Relaxed structures from a DFT study of interstitial Cr in HfO2 (P21/c)

They can include metastable forms and reference structures, such as a clean host or a free molecule. Learned potentials proposed many of the starting structures, and made any amorphous part.

A periodic cell (CrHf24O48, charge +5, atomic moments summing to 0.9 μB), relaxed in r2SCAN:
73
Lattice="5.9776 -5.1817 -5.2301 5.9776 5.1817 -5.2301 3.3847 0 10.4407" pbc="T T T"
O 8.453 0.891 -6.981
Hf 10.108 -0.243 -6.704
Hf 7.282 2.403 -6.329
O 9.007 -1.823 -6.027
O 10.886 1.211 -5.307
O 6.243 -1.213 -5.163
O 11.334 -1.343 -5.13
O 6.308 4.022 -5.118
O 8.043 -3.545 -4.392
O 8.125 1.834 -4.428
Hf 9.937 2.671 -4.161
Hf 9.842 -2.306 -4.067
Hf 7.008 0.269 -3.774
Hf 12.053 0.174 -3.686
Hf 6.536 -4.941 -3.558
O 8.673 -0.824 -3.482
O 5.344 1.329 -2.688
O 10.469 1.315 -2.717
O 5.182 -3.802 -2.646
O 5.997 -1.429 -2.637
O 10.95 -1.326 -2.491
O 5.762 3.859 -2.493
O 7.623 -4.384 -1.881
Hf 4.624 -0.344 -1.778
O 7.623 0.832 -1.838
O 12.771 0.877 -1.825
O 2.381 0.702 -1.552
Hf 9.371 -0.212 -1.509
Hf 14.463 -0.204 -1.547
Hf 6.548 -2.852 -1.054
Hf 6.591 2.453 -1.143
O 8.239 3.453 -0.933
O 8.247 -1.775 -0.842
O 3.123 -1.52 -0.764
O 9.972 1.261 -0.121
O 5.506 -1.319 0.036
O 4.427 0.954 0.013
O 10.513 -1.249 0.117
Cr 2.801 0.175 0.053
O 7.045 1.726 0.718
O 7.259 -3.514 0.784
O 12.276 1.75 0.784
Hf 8.94 -2.368 1.078
Hf 8.912 2.775 1.068
O 2.663 -0.719 1.545
Hf 11.129 0.233 1.507
Hf 6.066 0.159 1.583
O 7.748 -0.871 1.807
O 12.864 -0.828 1.811
O 7.769 4.276 1.798
O 9.636 -3.832 2.512
O 4.447 1.362 2.534
O 9.534 1.363 2.49
O 4.856 -1.325 2.674
O 10.038 -1.287 2.699
O 10.081 3.851 2.704
O 6.748 0.875 3.423
Hf 8.472 -0.16 3.692
Hf 3.436 -0.125 3.73
Hf 5.586 -2.817 4.127
Hf 10.577 -2.646 4.103
Hf 5.605 2.411 4.165
O 7.283 -1.686 4.403
O 7.352 3.446 4.441
O 9.095 -3.87 5.144
O 4.048 1.247 5.132
O 9.176 1.314 5.119
O 4.489 -1.251 5.331
O 6.323 1.714 6.127
Hf 8.007 -2.382 6.224
Hf 8.001 2.799 6.303
Hf 5.114 0.161 6.719
O 6.906 -0.852 7.069

A periodic cell (CrHf24O48, charge +3, atomic moments summing to 2.7 μB), relaxed in r2SCAN:
73
Lattice="5.9776 -5.1817 -5.2301 5.9776 5.1817 -5.2301 3.3847 0 10.4407" pbc="T T T"
O 8.534 0.947 -7.151
Hf 10.178 -0.214 -6.745
Hf 7.341 2.399 -6.366
Hf 7.237 -2.777 -6.084
O 8.959 -1.636 -5.967
O 10.809 1.258 -5.402
O 6.24 3.916 -5.16
O 6.16 -1.266 -5.084
O 11.325 -1.264 -5.142
O 8.056 1.709 -4.514
O 8.071 -3.511 -4.409
Hf 9.782 -2.371 -4.157
Hf 9.757 2.824 -4.199
Hf 6.876 0.223 -3.755
Hf 11.945 0.204 -3.749
O 8.564 -0.881 -3.46
O 5.269 -3.856 -2.774
O 5.319 1.341 -2.8
O 10.399 1.331 -2.788
O 5.733 3.861 -2.554
O 5.74 -1.311 -2.525
O 10.875 -1.324 -2.489
O 2.577 1.196 -2.014
O 7.6 0.897 -1.886
O 12.761 0.91 -1.913
O 7.59 -4.317 -1.846
Hf 14.386 -0.251 -1.567
Hf 4.206 -0.159 -1.586
Hf 9.26 -0.174 -1.634
Hf 6.378 -2.812 -1.182
Hf 6.408 2.381 -1.139
O 8.181 -1.73 -0.874
O 3 -1.604 -0.832
O 8.115 3.452 -0.846
O 9.98 1.156 -0.169
O 4.839 1.273 -0.173
O 5.354 -1.256 0.055
O 10.596 -1.469 0.337
O 7.112 -3.492 0.708
O 7.154 1.687 0.731
O 12.305 1.68 0.705
Hf 8.713 -2.402 0.973
Hf 8.815 2.786 1.021
Hf 0.876 0.182 1.532
Hf 5.978 0.193 1.46
Hf 11.071 0.337 1.482
O 12.715 -1.084 1.816
O 2.575 -0.908 1.788
O 7.747 -0.869 1.777
O 7.708 4.308 1.769
Cr 11.391 -2.455 1.876
O 9.723 -3.69 2.327
O 4.448 1.322 2.43
O 9.546 1.375 2.443
O 4.921 -1.338 2.668
O 10.023 3.909 2.677
O 10.141 -1.27 2.816
O 6.768 0.878 3.346
Hf 3.32 -0.249 3.637
Hf 8.438 -0.216 3.668
Hf 5.557 2.324 4.021
Hf 5.564 -2.823 4.057
O 7.265 -1.707 4.388
O 7.278 3.47 4.395
O 4.043 1.177 5.017
O 9.135 1.256 5.036
O 9.087 -3.961 5.076
O 4.45 -1.365 5.271
O 6.38 1.636 5.921
Hf 8.183 2.77 6.203
Hf 7.983 -2.374 6.296
Hf 5.072 0.033 6.634
O 6.798 -0.893 7.015

A periodic cell (CrHf24O48, atomic moments summing to 1.8 μB), relaxed in r2SCAN:
73
Lattice="5.9776 -5.1817 -5.2301 5.9776 5.1817 -5.2301 3.3847 0 10.4407" pbc="T T T"
O 8.489 0.814 -7.005
Hf 10.202 -0.271 -6.724
Hf 7.304 -2.87 -6.306
Hf 7.302 2.322 -6.302
O 9.012 -1.79 -6.028
O 10.764 1.224 -5.297
O 11.278 -1.356 -5.089
O 6.243 -1.309 -5.097
O 6.233 3.878 -5.098
O 8.033 -3.52 -4.404
O 8.022 1.69 -4.399
Hf 9.737 -2.438 -4.132
Hf 9.771 2.747 -4.149
Hf 6.875 0.16 -3.693
Hf 11.842 0.134 -3.604
O 8.598 -0.906 -3.411
O 5.331 -3.922 -2.685
O 5.299 1.285 -2.722
O 10.335 1.314 -2.665
O 5.787 -1.401 -2.499
O 10.856 -1.398 -2.456
O 5.82 3.796 -2.472
O 7.715 -4.341 -1.787
O 2.492 0.81 -1.803
O 7.583 0.792 -1.778
O 12.71 0.785 -1.781
Hf 4.217 -0.277 -1.532
Hf 9.304 -0.267 -1.482
Hf 14.448 -0.263 -1.523
Hf 6.415 2.3 -1.081
Hf 6.418 -2.863 -1.047
O 3.042 -1.776 -0.811
O 8.157 -1.792 -0.782
O 8.186 3.4 -0.845
O 4.869 1.185 -0.119
O 9.993 1.198 -0.082
O 5.369 -1.305 0.089
O 10.492 -1.292 0.13
O 7.21 1.691 0.79
O 12.322 1.663 0.821
O 7.167 -3.472 0.879
Hf 8.945 -2.399 1.102
Hf 8.958 2.771 1.054
Hf 0.905 0.145 1.548
Hf 6.065 0.166 1.487
Hf 11.141 0.173 1.54
O 2.649 -0.906 1.793
O 7.785 -0.88 1.786
O 12.863 -0.92 1.818
O 7.64 4.215 1.831
O 9.533 -3.904 2.492
O 4.501 1.282 2.467
O 9.579 1.296 2.516
O 5.033 -1.43 2.663
O 10.061 -1.392 2.735
O 10.037 3.817 2.707
O 6.757 0.797 3.423
Hf 3.532 -0.261 3.599
Hf 8.485 -0.266 3.706
Hf 5.612 2.327 4.148
Hf 5.598 -2.864 4.152
O 7.349 -1.808 4.402
O 7.319 3.401 4.424
O 9.122 -3.993 5.119
O 4.047 1.239 5.104
O 9.115 1.2 5.112
O 4.627 -1.339 5.29
Cr 1.758 -0.031 5.276
O 6.33 1.679 6.042
Hf 8.057 -2.431 6.317
Hf 8.044 2.755 6.32
Hf 5.142 0.152 6.737
O 6.872 -0.922 7.015

A periodic cell (CrHf24O48, charge -2, atomic moments summing to 1.8 μB), relaxed in r2SCAN:
73
Lattice="5.9776 -5.1817 -5.2301 5.9776 5.1817 -5.2301 3.3847 0 10.4407" pbc="T T T"
O 8.409 0.725 -7.018
Hf 10.164 -0.251 -6.729
Hf 7.286 2.276 -6.341
Hf 7.207 -2.907 -6.226
O 9.015 -1.764 -6.028
O 10.842 1.224 -5.31
O 11.349 -1.253 -5.113
O 6.185 -1.245 -5.126
O 6.264 3.878 -5.119
O 8.021 1.73 -4.435
O 7.982 -3.34 -4.315
Hf 9.743 -2.368 -4.165
Hf 9.749 2.816 -4.191
Hf 6.775 -4.92 -3.662
Hf 6.857 0.201 -3.721
Hf 11.999 0.224 -3.689
O 8.626 -0.803 -3.453
O 5.347 1.364 -2.76
O 10.402 1.362 -2.741
O 5.199 -3.81 -2.65
O 5.868 -1.353 -2.543
O 10.906 -1.324 -2.508
O 5.757 3.856 -2.492
O 2.629 1.009 -1.878
O 7.591 -4.304 -1.789
O 7.605 0.864 -1.809
O 12.722 0.905 -1.817
Hf 4.295 -0.193 -1.554
Hf 9.322 -0.207 -1.55
Hf 14.545 -0.158 -1.526
Hf 6.398 -2.804 -1.083
Hf 6.446 2.391 -1.103
O 3.182 -1.961 -0.984
O 8.156 -1.718 -0.837
O 8.166 3.468 -0.837
Cr 1.919 -0.359 -0.647
O 4.931 1.291 -0.123
O 9.956 1.259 -0.147
O 5.401 -1.264 0.108
O 10.47 -1.248 0.091
O 7.177 -3.452 0.797
O 7.197 1.734 0.797
O 12.191 1.785 0.847
Hf 8.895 -2.367 1.057
Hf 8.905 2.822 1.069
Hf 5.996 0.231 1.499
Hf 11.11 0.192 1.511
O 2.554 -0.867 1.753
O 7.695 -0.876 1.78
O 12.834 -0.866 1.775
O 7.739 4.324 1.791
O 9.518 -3.85 2.428
O 4.42 1.34 2.47
O 9.518 1.301 2.459
O 9.983 -1.374 2.699
O 4.898 -1.313 2.698
O 10.06 3.79 2.662
O 6.74 0.879 3.385
Hf 3.339 -0.193 3.663
Hf 8.456 -0.245 3.678
Hf 5.555 -2.799 4.126
Hf 5.601 2.394 4.114
O 7.239 -1.689 4.416
O 7.318 3.471 4.397
O 9.066 1.216 5.096
O 4.006 1.28 5.067
O 8.842 -3.838 5.205
O 4.478 -1.218 5.305
O 6.311 1.749 5.991
Hf 7.991 -2.352 6.341
Hf 8.046 2.821 6.266
Hf 5.145 0.248 6.728
O 6.873 -0.784 6.991

A periodic cell (CrHf24O48, charge -2, atomic moments summing to 1.7 μB), relaxed in r2SCAN:
73
Lattice="5.9776 -5.1817 -5.2301 5.9776 5.1817 -5.2301 3.3847 0 10.4407" pbc="T T T"
O 8.44 0.916 -7.051
Hf 10.112 -0.184 -6.723
Hf 7.276 -2.801 -6.3
Hf 7.302 2.413 -6.291
O 8.977 -1.72 -6.007
O 10.937 1.263 -5.411
O 6.183 -1.216 -5.125
O 11.218 -1.241 -5.056
O 6.251 3.946 -5.096
O 7.976 -3.427 -4.385
O 8.208 1.674 -4.412
Hf 9.707 -2.373 -4.075
Hf 4.697 2.811 -4.083
Hf 12.034 0.203 -3.73
Hf 6.811 0.304 -3.628
O 8.55 -0.857 -3.388
O 5.272 -3.809 -2.757
O 10.513 1.209 -2.794
O 5.074 1.287 -2.653
Cr 8.156 2.574 -2.566
O 10.911 -1.381 -2.475
O 5.774 -1.33 -2.545
O 5.622 3.958 -2.435
O 7.619 -4.349 -1.831
O 2.431 0.844 -1.769
O 12.74 0.875 -1.824
O 7.591 0.832 -1.711
Hf 4.213 -0.223 -1.516
Hf 9.36 -0.246 -1.531
Hf 14.421 -0.21 -1.519
Hf 6.48 -2.809 -1.164
Hf 6.226 2.416 -1.043
O 8.225 -1.789 -0.856
O 3.062 -1.737 -0.795
O 7.979 3.533 -0.785
O 9.919 1.242 -0.123
O 5.493 -1.204 0.013
O 4.722 1.225 -0.041
O 10.476 -1.249 0.11
O 7.189 -3.436 0.79
O 12.253 1.726 0.755
O 7.125 1.778 0.808
Hf 3.986 -2.393 1.01
Hf 8.903 -2.374 1.074
Hf 8.864 2.791 1.064
Hf 5.999 0.234 1.497
Hf 11.106 0.238 1.502
Hf 0.856 0.226 1.551
O 7.798 -0.808 1.748
O 2.619 -0.865 1.753
O 12.778 -0.866 1.805
O 7.74 4.295 1.828
O 9.52 -3.838 2.486
O 4.434 1.329 2.536
O 9.533 1.36 2.489
O 5.18 -1.286 2.627
O 10.043 -1.335 2.727
O 10.031 3.846 2.732
O 6.785 0.907 3.408
Hf 3.421 -0.307 3.628
Hf 8.466 -0.215 3.685
Hf 5.468 -2.783 4.074
Hf 5.589 2.348 4.166
O 7.264 -1.695 4.389
O 7.308 3.468 4.459
O 9.089 -3.916 5.095
O 4.036 1.231 5.133
O 9.142 1.297 5.125
O 4.472 -1.282 5.329
O 6.335 1.703 6.049
Hf 7.997 -2.35 6.264
Hf 5.121 0.223 6.758
O 6.805 -0.902 7.037

A periodic cell (CrHf48O96, charge +4, atomic moments summing to 1.8 μB), relaxed in r2SCAN:
145
Lattice="-4.249 10.3634 -5.2171 -4.249 -10.3634 -5.2171 -6.8419 0 10.4537" pbc="T T T"
Hf -7.912 0.241 -8.758
O -8.722 -1.314 -7.699
O -6.859 -4.293 -7.044
O -6.911 0.863 -7.035
Hf -10.341 -0.217 -6.677
Hf -8.016 -2.794 -6.302
Hf -8.043 2.427 -6.268
O -6.301 -1.705 -6.102
O -6.307 3.469 -6.031
O -4.534 -9.064 -5.28
O -4.496 -3.921 -5.341
O -9.6 1.252 -5.289
O -4.496 1.263 -5.326
O -4.461 6.48 -5.34
O -9.124 -1.257 -5.138
O -7.291 -3.444 -4.424
O -7.266 1.752 -4.416
O -7.294 6.917 -4.4
Hf -10.661 -2.467 -4.203
Hf -5.553 -2.384 -4.153
Hf -5.642 -7.525 -4.138
Hf -5.544 2.835 -4.128
Hf -5.612 7.985 -4.136
Hf -8.371 0.213 -3.767
Hf -8.466 -4.977 -3.699
Hf -3.377 -4.947 -3.683
Hf -3.348 0.218 -3.684
Hf -8.464 5.392 -3.693
Hf -3.34 5.419 -3.708
O -6.686 -0.842 -3.472
O -6.754 -6.032 -3.409
O -11.83 -0.916 -3.413
O -6.739 4.32 -3.423
O -10.036 -3.886 -2.721
O -4.929 -3.84 -2.724
O -10.03 1.302 -2.676
O -4.914 1.349 -2.717
O -4.916 6.536 -2.732
O -5.051 -8.969 -2.649
O -9.398 -1.443 -2.601
O -4.433 -6.505 -2.505
O -4.416 -1.334 -2.5
O -9.551 3.832 -2.502
O -4.419 3.87 -2.502
O -7.716 -4.366 -1.8
O -2.611 -4.298 -1.805
Hf -10.815 -0.352 -1.775
O -7.736 0.831 -1.825
O -2.604 0.884 -1.798
O -7.724 6.03 -1.803
O -12.926 0.732 -1.592
Hf -5.98 4.988 -1.552
Hf -5.996 -5.409 -1.513
Hf -5.985 -0.224 -1.529
Hf -8.815 -2.866 -1.071
Hf -3.788 -2.796 -1.089
Hf -8.792 2.432 -1.131
Hf -3.809 2.379 -1.086
Hf -8.924 7.514 -1.092
O -7.187 -6.932 -0.782
O -7.131 -1.755 -0.823
O -2.036 -1.723 -0.802
O -12.256 -1.565 -0.753
O -7.149 3.436 -0.841
O -2.09 3.482 -0.807
O -7.205 8.601 -0.813
O -10.462 -3.932 -0.102
O -5.337 -3.931 -0.111
O -5.391 1.249 -0.111
O -10.473 6.392 -0.094
O -5.341 6.432 -0.128
O -10.886 0.999 0.01
O -9.984 -6.445 0.125
O -4.872 -6.445 0.116
O -9.882 -1.309 0.053
O -4.851 -1.255 0.12
Cr -12.52 0.186 0.082
O -10.003 3.849 0.116
O -4.904 3.916 0.123
O -8.311 1.709 0.747
O -8.126 -3.497 0.811
O -13.229 -3.411 0.803
O -3.087 1.741 0.818
O -8.149 6.868 0.79
O -8.167 -8.678 0.897
O -13.3 1.673 0.857
Hf -6.451 -7.57 1.084
Hf -11.451 -2.488 1.076
Hf -6.408 -2.396 1.09
Hf -6.446 2.785 1.098
Hf -11.534 2.895 1.168
Hf -9.304 -4.991 1.539
Hf -4.237 0.213 1.529
Hf -9.325 5.402 1.539
O -12.738 -0.751 1.612
Hf -9.305 0.15 1.586
O -7.622 -6.083 1.831
O -7.618 -0.9 1.818
O -2.483 -0.827 1.808
O -12.747 4.315 1.825
O -7.636 4.276 1.806
O -10.876 -3.859 2.509
O -5.795 -3.876 2.504
O -5.832 1.322 2.496
O -10.916 1.364 2.536
O -10.896 6.524 2.517
O -10.44 -6.497 2.729
O -5.308 -1.356 2.728
O -10.505 -1.334 2.694
O -5.313 3.818 2.722
O -10.415 3.876 2.739
O -10.395 9.032 2.742
O -8.593 -4.339 3.44
O -8.601 0.843 3.425
O -8.554 6.109 3.409
O -3.544 0.839 3.463
Hf -12.019 -5.374 3.701
Hf -6.886 -5.425 3.702
Hf -6.861 -0.235 3.709
Hf -11.992 4.991 3.724
Hf -6.864 4.953 3.684
Hf -11.975 -0.15 3.751
Hf -9.876 -7.864 4.144
Hf -9.78 7.554 4.132
Hf -9.759 -2.816 4.156
Hf -9.755 2.385 4.153
Hf -4.675 2.376 4.159
O -8.075 -6.962 4.441
O -8.049 -1.735 4.422
O -8.042 3.456 4.414
O -6.223 1.231 5.132
O -10.855 -6.432 5.34
O -5.735 -1.276 5.348
O -10.842 -1.238 5.327
O -10.84 3.952 5.34
O -10.788 9.187 5.351
O -9.037 -3.453 6.039
O -9.024 1.728 6.034
Hf -7.322 -2.387 6.317
Hf -7.318 2.814 6.303
Hf -5.123 0.164 6.726
O -8.456 -0.855 7.043
O -8.473 4.336 7.018
O -6.601 1.351 7.748
Hf -7.747 -0.2 8.929

A periodic cell (CrHf48O96, charge +2, atomic moments summing to 3.5 μB), relaxed in r2SCAN:
145
Lattice="-4.249 10.3634 -5.2171 -4.249 -10.3634 -5.2171 -6.8419 0 10.4537" pbc="T T T"
Hf -7.856 0.211 -8.76
O -8.738 -1.326 -7.674
O -6.861 -4.301 -7.024
O -6.919 0.86 -6.998
Hf -10.328 -0.215 -6.682
Hf -8.034 -2.81 -6.286
Hf -8.047 2.414 -6.275
O -6.315 -1.716 -6.051
O -6.314 3.469 -6.021
O -4.52 -9.093 -5.288
O -4.491 -3.921 -5.335
O -9.6 1.259 -5.318
O -4.497 1.262 -5.34
O -4.485 6.45 -5.328
O -9.124 -1.253 -5.116
O -7.297 -3.449 -4.406
O -7.274 1.752 -4.408
O -7.311 6.903 -4.402
Hf -10.675 -2.42 -4.161
Hf -5.618 -7.525 -4.13
Hf -5.562 -2.38 -4.139
Hf -5.557 2.83 -4.125
Hf -5.617 7.978 -4.122
Hf -8.392 0.222 -3.75
Hf -8.478 -4.965 -3.682
Hf -3.361 -4.953 -3.684
Hf -3.355 0.217 -3.686
Hf -8.476 5.394 -3.677
Hf -3.352 5.409 -3.692
O -6.76 -6.031 -3.408
O -11.823 -0.878 -3.416
O -6.704 -0.849 -3.441
O -6.75 4.321 -3.408
O -9.994 1.317 -2.755
O -5.028 -8.981 -2.667
O -10.05 -3.858 -2.702
O -4.929 -3.843 -2.72
O -4.919 1.344 -2.721
O -4.923 6.529 -2.717
O -9.439 -1.397 -2.559
O -4.439 -6.506 -2.494
O -4.428 -1.335 -2.491
O -9.563 3.831 -2.479
O -4.433 3.861 -2.49
O -7.724 -4.336 -1.791
O -2.614 -4.305 -1.8
O -7.74 0.84 -1.8
O -2.613 0.881 -1.795
O -7.733 6.046 -1.79
Hf -10.861 -0.239 -1.709
O -12.789 0.86 -1.72
Hf -6.005 -5.4 -1.512
Hf -5.998 -0.217 -1.518
Hf -6.009 4.967 -1.525
Hf -8.858 -2.837 -1.066
Hf -3.799 -2.806 -1.082
Hf -8.871 2.382 -1.075
Hf -3.802 2.38 -1.079
Hf -8.925 7.54 -1.076
O -7.189 -6.911 -0.791
O -7.16 -1.737 -0.806
O -2.076 -1.724 -0.799
O -12.285 -1.646 -0.781
O -7.18 3.456 -0.799
O -2.081 3.473 -0.801
O -7.204 8.617 -0.799
O -10.472 -3.924 -0.092
O -5.362 -3.928 -0.107
O -10.493 1.221 -0.13
O -5.37 1.256 -0.109
O -10.48 6.432 -0.093
O -5.358 6.437 -0.109
O -9.991 -6.439 0.137
O -4.874 -6.436 0.125
O -9.944 -1.275 0.076
O -4.869 -1.253 0.127
Cr -12.673 0.078 0.07
O -9.988 3.921 0.134
O -4.881 3.93 0.126
O -8.161 -8.653 0.849
O -8.147 -3.473 0.818
O -13.251 -3.438 0.819
O -8.175 1.729 0.815
O -3.069 1.736 0.82
O -8.16 6.895 0.814
O -13.303 1.714 0.867
Hf -6.448 -7.553 1.082
Hf -11.493 -2.446 1.104
Hf -6.43 -2.377 1.099
Hf -6.44 2.809 1.102
Hf -11.527 2.858 1.125
Hf -9.317 -4.975 1.543
Hf -9.319 0.209 1.529
Hf -4.237 0.222 1.534
Hf -9.331 5.409 1.543
O -7.62 -6.062 1.827
O -7.62 -0.877 1.813
O -12.77 -0.832 1.777
O -2.505 -0.846 1.817
O -12.733 4.316 1.827
O -7.624 4.312 1.823
O -10.891 -3.857 2.517
O -5.798 -3.858 2.509
O -10.92 1.337 2.491
O -5.81 1.338 2.51
O -10.904 6.527 2.522
O -10.429 -6.5 2.741
O -10.458 -1.339 2.711
O -5.316 -1.339 2.741
O -5.309 3.844 2.741
O -10.418 3.857 2.743
O -10.403 9.043 2.77
O -8.594 -4.316 3.436
O -8.608 0.86 3.422
O -8.581 6.08 3.433
O -3.525 0.855 3.451
Hf -12.005 -5.385 3.714
Hf -6.878 -5.403 3.712
Hf -11.991 -0.19 3.72
Hf -6.877 -0.214 3.709
Hf -11.993 4.975 3.723
Hf -6.875 4.961 3.705
Hf -9.824 -7.912 4.147
Hf -9.762 2.376 4.15
Hf -9.788 7.545 4.15
Hf -9.761 -2.801 4.155
Hf -4.671 2.378 4.157
O -8.07 -6.907 4.449
O -8.048 -1.719 4.431
O -8.048 3.456 4.428
O -6.228 1.249 5.135
O -10.853 -6.434 5.349
O -10.849 -1.244 5.339
O -5.736 -1.255 5.365
O -10.842 3.937 5.351
O -10.879 9.116 5.387
O -9.03 -3.45 6.045
O -9.027 1.723 6.04
Hf -7.313 -2.371 6.326
Hf -7.316 2.807 6.318
Hf -5.09 0.2 6.762
O -8.478 4.324 7.035
O -8.468 -0.858 7.05
O -6.614 1.347 7.757
Hf -7.757 -0.212 8.946

A periodic cell (CrHf48O96, atomic moments summing to 1.8 μB), relaxed in r2SCAN:
145
Lattice="-4.249 10.3634 -5.2171 -4.249 -10.3634 -5.2171 -6.8419 0 10.4537" pbc="T T T"
Hf -7.754 0.195 -8.847
O -8.733 -1.347 -7.693
O -6.849 -4.305 -7.033
O -6.892 0.859 -6.999
Hf -10.283 -0.214 -6.717
Hf -8.029 -2.813 -6.306
Hf -8.04 2.383 -6.298
O -6.316 -1.724 -6.031
O -6.311 3.462 -6.026
O -4.589 -9.079 -5.295
O -4.486 -3.919 -5.342
O -9.597 1.251 -5.319
O -4.487 1.253 -5.339
O -4.493 6.421 -5.334
O -9.113 -1.256 -5.122
O -7.292 -3.457 -4.412
O -7.276 1.734 -4.411
O -7.31 6.891 -4.413
Hf -10.663 -2.402 -4.151
Hf -5.59 -7.545 -4.126
Hf -5.564 -2.381 -4.141
Hf -5.558 2.814 -4.134
Hf -5.611 7.976 -4.124
Hf -8.463 -4.972 -3.692
Hf -3.348 -4.96 -3.697
Hf -8.418 0.211 -3.729
Hf -3.348 0.213 -3.69
Hf -8.473 5.389 -3.685
Hf -3.337 5.405 -3.702
O -6.752 -6.043 -3.407
O -11.829 -0.887 -3.429
O -6.711 -0.856 -3.435
O -6.748 4.309 -3.413
O -5.003 -8.984 -2.675
O -10.038 -3.872 -2.724
O -4.922 -3.848 -2.729
O -9.978 1.334 -2.748
O -4.915 1.337 -2.727
O -4.916 6.509 -2.729
O -9.454 -1.398 -2.56
O -4.425 -6.503 -2.491
O -4.427 -1.339 -2.497
O -9.552 3.84 -2.482
O -4.433 3.849 -2.494
O -7.715 -4.338 -1.805
O -2.611 -4.31 -1.804
O -7.719 0.845 -1.799
O -12.73 0.9 -1.782
O -2.609 0.872 -1.801
O -7.721 6.048 -1.801
Hf -10.945 -0.213 -1.644
Hf -6.001 -5.405 -1.52
Hf -5.995 -0.223 -1.522
Hf -6 4.963 -1.53
Hf -8.871 -2.831 -1.09
Hf -3.795 -2.812 -1.088
Hf -8.871 2.376 -1.079
Hf -3.784 2.375 -1.081
Hf -8.905 7.546 -1.08
O -7.18 -6.913 -0.795
O -7.144 -1.753 -0.821
O -12.289 -1.699 -0.807
O -2.095 -1.724 -0.808
O -7.172 3.459 -0.801
O -2.082 3.479 -0.804
O -7.185 8.625 -0.807
O -10.458 -3.937 -0.108
O -5.357 -3.938 -0.113
O -10.454 1.282 -0.114
O -5.361 1.253 -0.115
O -10.471 6.445 -0.102
O -5.348 6.436 -0.122
O -9.979 -6.448 0.136
O -4.868 -6.446 0.123
O -9.868 -1.294 0.063
O -4.866 -1.258 0.124
Cr -12.671 0.064 0.077
O -9.963 3.947 0.122
O -4.874 3.927 0.12
O -8.147 -8.655 0.825
O -13.249 -3.459 0.801
O -8.138 -3.486 0.808
O -8.15 1.718 0.81
O -3.072 1.74 0.821
O -8.145 6.89 0.804
O -13.293 1.789 0.905
Hf -6.436 -7.555 1.088
Hf -11.504 -2.372 1.066
Hf -6.437 -2.381 1.09
Hf -11.517 2.846 1.112
Hf -6.437 2.805 1.095
Hf -9.325 -4.973 1.541
Hf -9.341 0.202 1.514
Hf -4.227 0.219 1.527
Hf -9.32 5.408 1.535
O -7.612 -6.063 1.823
O -12.807 -0.91 1.839
O -7.614 -0.878 1.806
O -2.51 -0.855 1.805
O -12.709 4.342 1.817
O -7.614 4.304 1.818
O -5.785 -3.854 2.502
O -10.881 -3.843 2.506
O -10.914 1.331 2.499
O -5.798 1.333 2.504
O -10.896 6.523 2.512
O -10.419 -6.531 2.745
O -10.425 -1.319 2.709
O -5.308 -1.34 2.737
O -10.405 3.848 2.74
O -5.3 3.838 2.737
O -10.395 9.035 2.755
O -8.583 -4.313 3.43
O -8.592 0.867 3.413
O -3.505 0.854 3.437
O -8.578 6.063 3.423
Hf -11.978 -5.4 3.706
Hf -6.873 -5.406 3.71
Hf -11.998 -0.209 3.715
Hf -6.874 -0.216 3.698
Hf -11.988 4.963 3.712
Hf -6.868 4.957 3.706
Hf -9.763 -2.804 4.137
Hf -9.755 2.367 4.148
Hf -4.656 2.371 4.149
Hf -9.787 -7.999 4.191
Hf -9.787 7.536 4.15
O -8.048 -6.904 4.445
O -8.044 -1.716 4.425
O -8.038 3.452 4.432
O -6.215 1.248 5.127
O -10.845 -1.252 5.338
O -10.853 -6.428 5.35
O -5.728 -1.255 5.355
O -10.835 3.92 5.351
O -10.92 9.055 5.362
O -9.024 -3.448 6.034
O -9.011 1.711 6.038
Hf -7.304 -2.37 6.317
Hf -7.292 2.796 6.329
Hf -5.07 0.201 6.76
O -8.468 -0.869 7.048
O -8.469 4.309 7.032
O -6.621 1.312 7.755
Hf -7.735 -0.219 8.95
